Relaxed structures: Mo2Se3Te

In Mo2Se3Te, every Mo atom was replaced by Ti, W or Re. Each began in the structure of Mo2Se3Te, and the atoms and the lattice relaxed within its symmetry.

Ti2Se3Te (P3m1), relaxed in rev-vdW-DF2 (VASP):
{"group": "P3m1", "cell": {"a": 3.53, "c": 12.957}, "sites": [["Se", "1a", 0, 0, 0.6171], ["Se", "1c", "2/3", "1/3", 0.1322], ["Se", "1c", "2/3", "1/3", 0.3792], ["Te", "1a", 0, 0, 0.8825], ["Ti", "1a", 0, 0, 0.2559], ["Ti", "1c", "2/3", "1/3", 0.7332]]}

Re2Se3Te (P3m1), unstable to distortion according to a learned potential, relaxed in rev-vdW-DF2 (VASP):
{"group": "P3m1", "cell": {"a": 3.367, "c": 13.062}, "sites": [["Re", "1a", 0, 0, 0.2541], ["Re", "1c", "2/3", "1/3", 0.7367], ["Se", "1a", 0, 0, 0.6156], ["Se", "1c", "2/3", "1/3", 0.1293], ["Se", "1c", "2/3", "1/3", 0.377], ["Te", "1a", 0, 0, 0.8872]]}

Ti2Se3Te (P3m1), held on the lattice of Mo2Se3Te, relaxed in rev-vdW-DF2 (VASP):
{"group": "P3m1", "cell": {"a": 3.36, "c": 13.271}, "sites": [["Se", "1a", 0, 0, 0.6133], ["Se", "1c", "2/3", "1/3", 0.1324], ["Se", "1c", "2/3", "1/3", 0.3804], ["Te", "1a", 0, 0, 0.8852], ["Ti", "1a", 0, 0, 0.2565], ["Ti", "1c", "2/3", "1/3", 0.7322]]}
